Monoclinic SrCe2Hf from first principles

The starting structure is that of CeLa (R-3m), with La replaced by equal parts of Sr and Hf in one ordered arrangement.

The geometry is from PBE (VASP, 500 eV cutoff) under symmetry constraints. Single-point runs followed with PBEsol (GPAW). Values from the machine-learned potential MACE-MPA-0 follow a separate relaxation.

Computing times, on virtual CPUs of a shared server
Method | k-points | One run
PBE (VASP) | 12×12×6 | not given
PBEsol (GPAW) | 12×12×6 | 23 min on 8 CPUs
MACE-MPA-0 | n/a | under 1 s on 1 CPU
One run is the wall time to compute the 4-atom cell from scratch, at fixed geometry with those k-points, plus any analysis of its bands, orbitals and charges, which differs between methods.

A machine-learned potential finds that this structure, once disturbed, distorts and gains at least 129 meV per atom. The density of states is a broadened average over interpolated bands, and can be 20% or more from the value at the Fermi level itself. The Fermi velocity is from interpolated bands, which at times puts it 10 to 20% too low. The spins were started parallel, and another order may lie lower.

data_SrCe2Hf
_symmetry_space_group_name_H-M 'C2/m'
_symmetry_Int_Tables_number 12
_cell_length_a 11.284
_cell_length_b 3.369
_cell_length_c 6.514
_cell_angle_alpha 90
_cell_angle_beta 97.14
_cell_angle_gamma 90
loop_
_atom_site_label
_atom_site_fract_x
_atom_site_fract_y
_atom_site_fract_z
Sr1 0 0.5 0
Ce1 0.2605 0 0.2906
Hf1 0 0 0.5

Property | Method and value
Formation energy (eV/atom) | PBE gives 0.412, MACE-MPA-0 gives 0.372
Spin moment per atom (μB) | PBE gives 0.50, PBEsol gives 0.46
Volume per atom (Å³) | PBE gives 30.71, MACE-MPA-0 gives 29.93
Density of states at E_F (states/eV per atom) | PBE gives 3.10, PBEsol gives 3.66
Mean Fermi velocity (10⁵ m/s) | PBE gives 1.2, PBEsol gives 1.1

It has no band gap in PBE, and the states at the Fermi level are mainly Ce f. In GPAW, PBE gives a density of states at E_F of 3.64 states/eV per atom.

At 0 K, MACE-MPA-0 finds it unstable, with imaginary vibration at the zone centre (down to 36i cm⁻¹). In PBE it is unstable against its elements.